Relaxed structures: TaNi3

Films of TaNi3 with (100) faces were cut to different thicknesses. Each has the bulk's composition, and bare surfaces. The in-plane lattice was held at the bulk's, and all atoms relaxed.

The (100) surface of TaNi3 (Pmmn), 4.2 Å film, relaxed in PBEsol (VASP):
8
Lattice="5.0465 0 0 0 4.4931 0 0 0 15.0964" pbc="T T F"
Ni 1.21 0.738 6.525
Ni 3.836 0.738 6.525
Ni 0 2.977 6.477
Ta 2.523 2.91 6.63
Ta 0 1.583 8.467
Ni 2.523 1.516 8.62
Ni 1.313 3.755 8.571
Ni 3.733 3.755 8.571

The (100) surface of TaNi3 (Pmmn), 6.3 Å film, relaxed in PBEsol (VASP):
12
Lattice="5.0465 0 0 0 4.4931 0 0 0 17.1929" pbc="T T F"
Ni 1.21 0.742 6.549
Ni 3.836 0.742 6.549
Ni 0 2.996 6.509
Ta 2.523 2.951 6.59
Ni 2.523 1.462 8.596
Ta 0 1.562 8.596
Ni 1.266 3.75 8.596
Ni 3.78 3.75 8.596
Ni 1.21 0.742 10.644
Ni 3.836 0.742 10.644
Ta 2.523 2.951 10.603
Ni 0 2.996 10.684

The (100) surface of TaNi3 (Pmmn), 8.4 Å film, relaxed in PBEsol (VASP):
16
Lattice="5.0465 0 0 0 4.4931 0 0 0 19.2893" pbc="T T F"
Ni 1.212 0.733 6.54
Ni 3.834 0.733 6.54
Ni 0 2.996 6.508
Ta 2.523 2.924 6.597
Ni 2.523 1.451 8.591
Ta 0 1.566 8.578
Ni 1.265 3.769 8.602
Ni 3.782 3.769 8.602
Ni 1.258 0.725 10.688
Ni 3.788 0.725 10.688
Ta 2.523 2.927 10.711
Ni 0 3.042 10.698
Ta 0 1.569 12.692
Ni 1.311 3.76 12.749
Ni 3.735 3.76 12.749
Ni 2.523 1.497 12.782
